Relaxed structures: BaSrZnBi2

In BaSrZnBi2, a fraction x of the Zn atoms was replaced by Hg. Every composition used one cell of 10 atoms with 2 of these sites, and the atoms and the lattice relaxed.

BaSrZnBi2 (Cmc21), relaxed in PBEsol (VASP):
{"group": "Cmc2_1", "cell": {"a": 4.826, "b": 18.25, "c": 7.797}, "sites": [["Ba", "4a", 0, 0.2072, 0.007], ["Bi", "4a", 0, 0.1602, 0.447], ["Bi", "4a", 0, 0.4346, 0.4884], ["Sr", "4a", 0, 0.0189, 0.7069], ["Zn", "4a", 0, 0.4139, 0.8608]]}

Ba2Sr2ZnHgBi4 (Cm), relaxed in PBEsol (VASP):
{"group": "Cm", "cell": {"a": 18.419, "b": 4.881, "c": 7.782, "beta": 90.92}, "sites": [["Ba", "2a", 0.2056, 0, 0.5105], ["Ba", "2a", 0.295, 0.5, 0.011], ["Bi", "2a", 0.0693, 0.5, 0.489], ["Bi", "2a", 0.161, 0, 0.9541], ["Bi", "2a", 0.3328, 0.5, 0.4629], ["Bi", "2a", 0.4356, 0, 0.9704], ["Hg", "2a", 0.4105, 0, 0.3582], ["Sr", "2a", 0.0186, 0, 0.2027], ["Sr", "2a", 0.4833, 0.5, 0.6999], ["Zn", "2a", 0.0883, 0.5, 0.8614]]}

BaSrHgBi2 (Cmc21), relaxed in PBEsol (VASP):
{"group": "Cmc2_1", "cell": {"a": 4.919, "b": 18.561, "c": 7.79}, "sites": [["Ba", "4a", 0, 0.2037, 0.0175], ["Bi", "4a", 0, 0.1677, 0.4704], ["Bi", "4a", 0, 0.4316, 0.4694], ["Hg", "4a", 0, 0.4082, 0.8574], ["Sr", "4a", 0, 0.017, 0.6954]]}
